Computed properties of TaCrIr10 (C2/m)

This crystal was modelled from MoIr5 (Cmmm) by replacing 50% of the Mo by Ta in an ordered pattern, then replacing Mo by Cr.

The geometry is from r2SCAN (500 eV cutoff) under symmetry constraints. Values from the hybrid HSE06 and PBEsol follow a separate relaxation.

Computing times, on virtual CPUs of a shared AMD EPYC server
Method | k-points | One run
r2SCAN | 6×6×5 | 4 min on 4 CPUs
PBEsol | 6×6×5 | 1.9 min on 2 CPUs
r2SCAN+rVV10 | 6×6×5 | 84 s on 2 CPUs
HSE06 | 6×6×5 | 94 s on 16 CPUs
PBEsol+DMFT (w2dynamics) | 6×6×6 | not given
One run is the wall time to compute the 12-atom cell from scratch, at fixed geometry with those k-points, plus any analysis of its bands, orbitals and charges, which differs between methods. DMFT's k-points and times are for primitive cells, which can have fewer atoms, and one run covers its bands and all the iterations of its loop.

r2SCAN tends to overstate a metal's moments. HSE06 tends to make a metal's bands too wide and its moments too large, so a GGA is often nearer to measurement. Bulk TaCrIr10 was computed with parallel spins. At its relaxed geometry under PBEsol, one antiparallel start ends within 15 meV per magnetic atom, so the true order is left open. That test may not hold for r2SCAN, which finds much larger moments.

Property | Method and value
Formation energy (eV/atom) | r2SCAN gives −0.286, HSE06 gives −0.307, PBEsol gives −0.261
Spin moment per atom (μB) | r2SCAN gives 0.09, HSE06 gives 0.08, PBEsol gives 0.06
Volume per atom (Å³) | r2SCAN gives 14.32, HSE06 gives 14.20, PBEsol gives 14.07
Bulk modulus (GPa) | PBEsol gives 359

It has no band gap in r2SCAN, and the states at the Fermi level are mainly Ir d. It has none in HSE06 either. Dynamical mean-field theory (PBEsol+DMFT in w2dynamics; U = 4.5 eV and J = 0.7 eV on Cr d) describes the paramagnet at 600 K. Such results depend on U and J. The paramagnet is a Fermi liquid. It has a mass enhancement of 1.2 and unscreened d moments of up to 0.8 μB.

At 0 K, r2SCAN finds no imaginary vibration at the zone centre.

The crystal is monoclinic (C2/m). Its primitive cell in fractional coordinates:
a, b, c = 5.452, 5.452, 6.092 Å; α, β, γ = 102.91°, 77.09°, 89.9°
Ta 0 0 0
Cr 0.5 0.5 0
Ir 0.5 0 0
Ir 0 0.5 0
Ir 0.1692 0.8308 0.331
Ir 0.6659 0.3341 0.3217
Ir 0.3341 0.6659 0.6783
Ir 0.8308 0.1692 0.669
Ir 0.3358 0.1685 0.666
Ir 0.8315 0.6642 0.666
Ir 0.6642 0.8315 0.334
Ir 0.1685 0.3358 0.334